Tetragonal La2GdSnO from first principles

La2GdSnO was derived from La3SnO (Pm-3m) by replacing 33.3% of the La by Gd in an ordered pattern.

Method
PBEsol: plane-wave DFT (our DFT code), gave the structure
HSE06: hybrid DFT (our DFT code), relaxed for itself
LDA+U: plane-wave DFT (VASP; U = 6 eV on Gd f), relaxed for itself

Computing times, on virtual CPUs of a shared AMD EPYC server
Method | k-points | One run
PBEsol (our DFT code) | 7×7×7 | 56 s on 1 CPU
LDA+U (VASP) | 7×7×7 | not given
r2SCAN (our DFT code) | 7×7×7 | 35 s on 1 CPU
HSE06 (our DFT code) | 6×6×6 | 77 s on 6 CPUs
One run is the wall time to compute the 5-atom cell from scratch, at fixed geometry with those k-points, plus any analysis of its bands, orbitals and charges, which differs between methods.

PBEsol: Without U the 4f levels lie too near the Fermi level. HSE06: An open 4f shell can settle in one of several states, which need not be the lowest. LDA+U: An open 4f shell can settle in one of several states. HSE06 tends to make a metal's bands too wide and its moments too large, so a GGA is often nearer to measurement. The density of states is a broadened average over interpolated bands, and can be 20% or more from the value at the Fermi level itself. Bulk La2GdSnO was computed with parallel spins. At its relaxed geometry under PBEsol, the lower of two antiparallel starts ends about 25 meV per magnetic atom lower, so the moment, gap and stability given are not the ground state's.

Structure
The crystal is tetragonal, P4/mmm (No. 123), with a = 5.016 Å, c = 4.755 Å. Its sites are O 1d (1/2, 1/2, 1/2); Sn 1a (0, 0, 0); Gd 1c (1/2, 1/2, 0); La 2e (0, 1/2, 1/2).

Properties
Property | Method and value
Formation energy (eV/atom) | PBEsol gives −1.590, HSE06 gives −1.550
Spin moment per atom (μB) | PBEsol gives 1.42, HSE06 gives 1.70, LDA+U gives 1.49
Volume per atom (Å³) | PBEsol gives 23.92, HSE06 gives 25.00, LDA+U gives 23.36
Bulk modulus (GPa) | PBEsol gives 79, HSE06 gives 71
Density of states within 0.4 eV of E_F (states/eV per atom) | PBEsol gives 1.18, HSE06 gives 0.62, LDA+U gives 0.84

It has no band gap in PBEsol. It has none in HSE06 either.

Stability
At 0 K, PBEsol finds no imaginary vibration at the zone centre.